Relaxed structures: CdZnTe2

One point defect at a time was put into CdZnTe2: Cd-on-Te antisite (next to 4 Cd); O interstitial. The perfect cell has 32 atoms. Its lattice was held, and the atoms relaxed.

CdZnTe2 (P-4m2), relaxed in r2SCAN+D3(BJ):
{"group": "P-4m2", "cell": {"a": 4.439, "c": 12.675}, "sites": [["Cd", "2g", 0, 0.5, 0.3652], ["Te", "1b", 0.5, 0.5, 0], ["Te", "1c", 0.5, 0.5, 0.5], ["Te", "2e", 0, 0, 0.2299], ["Zn", "2g", 0, 0.5, 0.8847]]}

CdZnTe2 (P-4m2), relaxed in r2SCANh:
{"group": "P-4m2", "cell": {"a": 4.458, "c": 12.755}, "sites": [["Cd", "2g", 0, 0.5, 0.6344], ["Te", "1a", 0, 0, 0], ["Te", "1d", 0, 0, 0.5], ["Te", "2f", 0.5, 0.5, 0.2307], ["Zn", "2g", 0, 0.5, 0.1157]]}

A neutral Cd-on-Te antisite (next to 4 Cd) in CdZnTe2 (P-4m2), 32-atom cell, spin-polarized, relaxed in r2SCAN:
{"group": "I-4m2", "cell": {"a": 8.935, "c": 25.495}, "sites": [["Cd", "2d", 0, 0.5, 0.75], ["Cd", "8i", 0, 0.2476, 0.3161], ["Cd", "8i", 0, 0.2564, 0.8203], ["Te", "2a", 0, 0, 0], ["Te", "2b", 0, 0, 0.5], ["Te", "2c", 0, 0.5, 0.25], ["Te", "4e", 0, 0, 0.2472], ["Te", "4f", 0, 0.5, 0.5014], ["Te", "16j", 0.2463, 0.2505, 0.3856], ["Zn", "8i", 0, 0.2482, 0.5579], ["Zn", "8i", 0, 0.2518, 0.0568]]}

A neutral Cd-on-Te antisite (next to 4 Cd) in CdZnTe2 (P-4m2), 32-atom cell, spin-polarized, relaxed in r2SCAN+D3(BJ):
{"group": "I-4m2", "cell": {"a": 8.879, "c": 25.349}, "sites": [["Cd", "2a", 0, 0, 0], ["Cd", "8i", 0, 0.2428, 0.0702], ["Cd", "8i", 0, 0.2528, 0.566], ["Te", "2b", 0, 0, 0.5], ["Te", "2c", 0, 0.5, 0.25], ["Te", "2d", 0, 0.5, 0.75], ["Te", "4e", 0, 0, 0.2487], ["Te", "4f", 0, 0.5, 0.0031], ["Te", "16j", 0.2463, 0.2495, 0.6356], ["Zn", "8i", 0, 0.2483, 0.3068], ["Zn", "8i", 0, 0.2518, 0.8078]]}

A neutral O interstitial in CdZnTe2 (P-4m2), 32-atom cell, relaxed in r2SCAN:
33
Lattice="0 8.9354 0 -8.9354 0 0 4.4677 4.4677 12.7474" pbc="T T T"
Te -0.126 8.948 0.058
Te -4.863 8.956 0.23
Zn 0.038 2.28 1.477
Zn -4.394 2.371 1.467
Zn 0.01 6.676 1.47
Zn -4.511 6.661 1.572
Te -6.655 2.221 2.927
Te -2.18 2.278 2.933
Te -2.216 6.694 2.919
Te -6.744 6.658 3.007
Cd -2.109 8.941 4.598
Cd -6.674 4.414 4.718
Cd -2.19 4.495 4.676
Cd -6.686 8.932 4.689
Te -4.357 8.909 6.262
Te -4.408 4.472 6.38
Te 0.028 4.468 6.406
Te 0.037 8.967 6.41
Cd -4.223 11.101 7.985
Cd -4.331 6.749 8.05
Cd 0.101 6.703 8.108
Cd 0.129 11.209 8.162
Te 2.374 6.766 9.747
Te 2.478 11.088 9.655
Te -2.147 6.707 9.835
Te -2.124 11.223 9.853
Zn 2.442 4.436 11.014
Zn 2.35 8.973 11.221
Zn -2.46 4.507 11.306
Zn -2.169 8.963 11.255
O 0.633 4.127 11.404
Te -4.39 8.946 12.733
Te 0.088 9.011 12.7

A neutral O interstitial in CdZnTe2 (P-4m2), 32-atom cell, relaxed in PBEsol:
33
Lattice="0 8.8628 0 -8.8628 0 0 4.4314 4.4314 12.6037" pbc="T T T"
Te -0.131 8.883 0.064
Te -4.836 8.891 0.238
Zn -4.327 2.369 1.432
Zn 0.051 2.268 1.464
Zn 0.01 6.626 1.452
Zn -4.494 6.622 1.581
Te -6.576 2.18 2.879
Te -2.149 2.268 2.908
Te -2.201 6.644 2.886
Te -6.706 6.589 2.996
Cd -2.094 8.87 4.544
Cd -2.176 4.468 4.628
Cd -6.63 8.853 4.641
Cd -6.617 4.346 4.662
Te -4.32 8.833 6.193
Te -4.375 4.437 6.311
Te 0.03 4.428 6.329
Te 0.033 8.9 6.336
Cd -4.171 11.011 7.89
Cd -4.313 6.693 7.964
Cd 0.099 6.651 8.001
Cd 0.131 11.117 8.066
Te 2.468 11.004 9.531
Te 2.337 6.714 9.647
Te -2.132 6.665 9.71
Te -2.097 11.149 9.742
Zn 2.411 4.401 10.891
Zn -2.15 8.901 11.121
Zn 2.326 8.917 11.095
Zn -2.448 4.491 11.175
O 0.629 12.828 11.29
Te -4.353 8.877 12.585
Te 0.086 8.967 12.555

A neutral O interstitial in CdZnTe2 (P-4m2), 32-atom cell, relaxed in r2SCAN+D3(BJ):
33
Lattice="0 8.8787 0 -8.8787 0 0 4.4394 4.4394 12.6747" pbc="T T T"
Te -0.145 8.892 0.064
Te -4.836 8.904 0.226
Zn -4.353 2.361 1.448
Zn 0.042 2.267 1.47
Zn 0.013 6.633 1.461
Zn -4.484 6.627 1.566
Te -6.603 2.198 2.901
Te -2.163 2.27 2.918
Te -2.202 6.65 2.899
Te -6.703 6.613 2.993
Cd -2.088 8.884 4.565
Cd -6.635 4.374 4.687
Cd -2.184 4.471 4.655
Cd -6.649 8.874 4.666
Te -4.326 8.844 6.219
Te -4.389 4.444 6.349
Te 0.025 4.441 6.369
Te 0.033 8.92 6.381
Cd -4.174 11.023 7.93
Cd -4.303 6.708 8.011
Cd 0.104 6.664 8.061
Cd 0.134 11.148 8.129
Te 2.48 11.01 9.594
Te 2.357 6.724 9.7
Te -2.129 6.664 9.783
Te -2.107 11.158 9.806
Zn 2.417 4.4 10.941
Zn -2.461 4.484 11.248
Zn -2.155 8.907 11.19
Zn 2.334 8.919 11.165
O 0.609 4.079 11.319
Te 0.088 8.965 12.626
Te -4.359 8.888 12.661

A neutral O interstitial in CdZnTe2 (P-4m2), 32-atom cell, relaxed in r2SCANh:
33
Lattice="0 8.9152 0 -8.9152 0 0 4.4576 4.4576 12.7551" pbc="T T T"
Te -0.136 8.92 0.06
Te -4.856 8.924 0.226
Zn -4.418 2.337 1.502
Zn 0.03 2.266 1.482
Zn -4.464 6.62 1.544
Zn 0.019 6.657 1.479
Te -2.186 2.262 2.941
Te -2.199 6.666 2.936
Te -6.663 2.234 2.961
Te -6.698 6.661 2.993
Cd -2.104 8.917 4.605
Cd -6.656 4.437 4.726
Cd -2.179 4.468 4.686
Cd -6.671 8.915 4.698
Te -4.346 8.902 6.268
Te -4.393 4.458 6.384
Te 0.033 4.457 6.413
Te 0.036 8.929 6.415
Cd -4.284 6.738 8.032
Cd -4.243 11.08 8.004
Cd 0.111 6.677 8.129
Cd 0.122 11.171 8.154
Te 2.405 6.762 9.717
Te 2.448 11.066 9.681
Te -2.134 6.673 9.842
Te -2.127 11.178 9.849
Zn 2.433 4.449 11.011
Zn 2.347 8.932 11.23
Zn -2.464 4.472 11.308
Zn -2.166 8.925 11.26
O 0.601 4.318 11.37
Te -4.379 8.919 12.746
Te 0.087 8.946 12.71
